Relaxed structures: CuI

Sheets with different numbers of (0001) layers were taken from layered CuI, stacked as in the bulk. Each sheet stands free in vacuum, and its atoms and in-plane lattice relaxed.

CuI (P-3m1), relaxed in HSE06+D3 (VASP):
{"group": "P-3m1", "cell": {"a": 4.189, "c": 7.363}, "sites": [["Cu", "2d", "1/3", "2/3", 0.898], ["I", "2d", "1/3", "2/3", 0.2545]]}

A sheet of CuI (P-3m1), 1 layer, relaxed in HSE06+D3 (VASP):
4
Lattice="4.186 0 0 -2.093 3.6251 0 0 0 16.9064" pbc="T T F"
I 0 2.417 6.574
Cu 2.093 1.208 7.707
Cu 0 2.417 9.199
I 2.093 1.208 10.333

A sheet of CuI (P-3m1), 1 layer, relaxed in rVV10 (our DFT code):
4
Lattice="4.1704 0 0 -2.0852 3.6117 0 0 0 16.9064" pbc="T T F"
I 0 2.408 6.501
Cu 2.085 1.204 7.776
Cu 0 2.408 9.13
I 2.085 1.204 10.405

A sheet of CuI (P-3m1), 1 layer, relaxed in r2SCAN+D3(BJ) (our DFT code):
4
Lattice="4.1044 0 0 -2.0522 3.5545 0 0 0 16.9064" pbc="T T F"
I 0 2.37 6.545
Cu 2.052 1.185 7.783
Cu 0 2.37 9.123
I 2.052 1.185 10.361

A sheet of CuI (P-3m1), 2 layers, relaxed in HSE06+D3 (VASP):
8
Lattice="4.1947 0 0 -2.0974 3.6327 0 0 0 24.131" pbc="T T F"
I 0 2.422 6.528
Cu 2.097 1.211 7.65
Cu 0 2.422 9.159
I 2.097 1.211 10.274
I 0 2.422 13.857
Cu 2.097 1.211 14.972
Cu 0 2.422 16.481
I 2.097 1.211 17.603

A sheet of CuI (P-3m1), 2 layers, relaxed in rVV10 (our DFT code):
8
Lattice="4.1689 0 0 -2.0844 3.6104 0 0 0 24.131" pbc="T T F"
I 0 2.407 6.495
Cu 2.084 1.203 7.774
Cu 0 2.407 9.127
I 2.084 1.203 10.401
I 0 2.407 13.73
Cu 2.084 1.203 15.004
Cu 0 2.407 16.357
I 2.084 1.203 17.636

A sheet of CuI (P-3m1), 2 layers, relaxed in r2SCAN+D3(BJ) (our DFT code):
8
Lattice="4.1003 0 0 -2.0501 3.5509 0 0 0 24.131" pbc="T T F"
I 0 2.367 6.555
Cu 2.05 1.184 7.795
Cu 0 2.367 9.137
I 2.05 1.184 10.368
I 0 2.367 13.763
Cu 2.05 1.184 14.994
Cu 0 2.367 16.336
I 2.05 1.184 17.576

A sheet of CuI (P-3m1), 3 layers, relaxed in HSE06+D3 (VASP):
12
Lattice="4.1822 0 0 -2.0911 3.6219 0 0 0 31.3555" pbc="T T F"
I 0 2.415 6.478
Cu 2.091 1.207 7.614
Cu 0 2.415 9.107
I 2.091 1.207 10.234
I 0 2.415 13.803
Cu 2.091 1.207 14.929
Cu 0 2.415 16.427
I 2.091 1.207 17.552
I 0 2.415 21.122
Cu 2.091 1.207 22.248
Cu 0 2.415 23.741
I 2.091 1.207 24.877

A sheet of CuI (P-3m1), 3 layers, relaxed in rVV10 (our DFT code):
12
Lattice="4.1685 0 0 -2.0843 3.6101 0 0 0 31.3555" pbc="T T F"
I 0 2.407 6.492
Cu 2.084 1.203 7.771
Cu 0 2.407 9.124
I 2.084 1.203 10.398
I 0 2.407 13.725
Cu 2.084 1.203 15.001
Cu 0 2.407 16.354
I 2.084 1.203 17.631
I 0 2.407 20.957
Cu 2.084 1.203 22.232
Cu 0 2.407 23.584
I 2.084 1.203 24.864

A sheet of CuI (P-3m1), 3 layers, relaxed in r2SCAN+D3(BJ) (our DFT code):
12
Lattice="4.0995 0 0 -2.0497 3.5503 0 0 0 31.3555" pbc="T T F"
I 0 2.367 6.564
Cu 2.05 1.183 7.805
Cu 0 2.367 9.146
I 2.05 1.183 10.378
I 0 2.367 13.774
Cu 2.05 1.183 15.005
Cu 0 2.367 16.351
I 2.05 1.183 17.581
I 0 2.367 20.978
Cu 2.05 1.183 22.209
Cu 0 2.367 23.551
I 2.05 1.183 24.791
